Triclinic Al3GaPAs2Sb from first principles

Al3GaPAs2Sb was modelled from Ga4PAs2Sb (I-4; itself made from GaSb by substitution) by replacing 75% of the Ga by Al in an ordered pattern.

We optimised the atoms and lattice with plane-wave HSE06. For comparison we relaxed it with r2SCAN and the machine-learned potential SevenNet-0+D3(BJ).

Computing times, on virtual CPUs of a shared AMD EPYC server
Method | k-points | One run
HSE06 | 3×3×3 | 66 s on 1 CPU
r2SCAN | 7×7×7 | 4.3 min on 1 CPU
SevenNet-0+D3(BJ) | n/a | under 1 s on 1 CPU
One run is the wall time to compute the 8-atom cell from scratch, at fixed geometry with those k-points, plus any analysis of its bands, orbitals and charges, which differs between methods. Semilocal runs correct the energies, forces and stresses of HSE06 for a coarse k-mesh, and a single run's time leaves them out.

Spin-orbit coupling is left out of the properties listed below, though the crystal holds Sb. The formation energy's elemental references include orthorhombic P. The HSE06 k-mesh is coarse, which can put its gap about 0.05 eV off.

The crystal is triclinic, P1 (No. 1), with a = 5.749 Å, b = 5.749 Å, c = 7.032 Å, α = 114.1°, β = 114.1°, γ = 90.0°. Its sites are P (0.750, 0.250, 0.500); Al (0.611, 0.599, 0.735), (0.401, 0.876, 0.264), (0.863, 0.388, 0.264); Ga (0.125, 0.137, 0.739); As (0.501, 0.501, 0.000), (0.249, 0.750, 0.499); Sb (0.000, 0.000, 0.000).

Band gap (eV): HSE06 gives 1.69, r2SCAN gives 1.40
Formation energy (eV/atom): HSE06 gives −0.500, r2SCAN gives −0.498, SevenNet-0+D3(BJ) gives −0.350
Volume per atom (Å³): HSE06 gives 23.72, r2SCAN gives 23.69, SevenNet-0+D3(BJ) gives 23.34
Bulk modulus (GPa): SevenNet-0+D3(BJ) gives 72

In HSE06 the gap is direct. PBEsol in a DFT program disagrees on the band gap, giving 0.95 eV.

At 0 K, HSE06 finds no imaginary vibration at the zone centre.